Relaxed structures: NaMnP

Films of NaMnP with (100) faces were cut to different thicknesses. Each has the bulk's composition, and bare surfaces. Indices refer to the conventional cell of the ordered crystal (P4/nmm). The in-plane lattice was held at the bulk's, and all atoms relaxed.

The (100) surface of NaMnP (P4/nmm), 5.6 Å film, spin-polarized, relaxed in PBEsol:
9
Lattice="3.7071 0 0 0 7.0245 0 0 0 16.7073" pbc="T T F"
Na 0 4.458 6.293
P 0 1.332 6.513
Mn 1.854 0.111 6.694
Na 1.854 2.581 8.354
P 1.854 5.562 8.354
Mn 0 6.968 8.354
Mn 1.854 0.111 10.013
P 0 1.332 10.195
Na 0 4.458 10.415

The (100) surface of NaMnP (P4/nmm), 7.4 Å film, spin-polarized, relaxed in PBEsol:
12
Lattice="3.7071 0 0 0 7.0245 0 0 0 18.5609" pbc="T T F"
Na 0 4.545 6.268
P 0 1.407 6.529
Mn 1.854 0.183 6.646
P 1.854 5.696 8.328
Mn 0 0.026 8.382
Na 1.854 2.582 8.363
P 0 1.328 10.233
Na 0 4.442 10.198
Mn 1.854 6.998 10.178
Mn 0 6.841 11.915
P 1.854 5.618 12.032
Na 1.854 2.48 12.293

The (100) surface of NaMnP (P4/nmm), 9.3 Å film, spin-polarized, relaxed in PBEsol:
15
Lattice="3.7071 0 0 0 7.0245 0 0 0 20.4146" pbc="T T F"
Na 0 4.473 6.302
P 0 1.37 6.54
Mn 1.854 0.137 6.645
P 1.854 5.657 8.326
Na 1.854 2.53 8.371
Mn 0 6.983 8.369
P 0 1.264 10.207
Na 0 4.489 10.207
Mn 1.854 6.958 10.207
Na 1.854 2.53 12.043
Mn 0 6.983 12.045
P 1.854 5.657 12.089
Mn 1.854 0.137 13.77
P 0 1.37 13.874
Na 0 4.473 14.113

The (100) surface of NaMnP (P4/nmm), 11.1 Å film, spin-polarized, relaxed in PBEsol:
18
Lattice="3.7071 0 0 0 7.0245 0 0 0 22.2682" pbc="T T F"
Na 0 4.525 6.33
P 0 1.455 6.535
Mn 1.854 0.213 6.629
Mn 0 0.036 8.349
P 1.854 5.741 8.323
Na 1.854 2.592 8.388
P 0 1.309 10.206
Na 0 4.552 10.204
Mn 1.854 7.022 10.205
Mn 0 0.002 12.063
Na 1.854 2.472 12.064
P 1.854 5.715 12.062
P 0 1.284 13.945
Na 0 4.433 13.88
Mn 1.854 6.989 13.92
Mn 0 6.811 15.639
P 1.854 5.57 15.733
Na 1.854 2.499 15.938
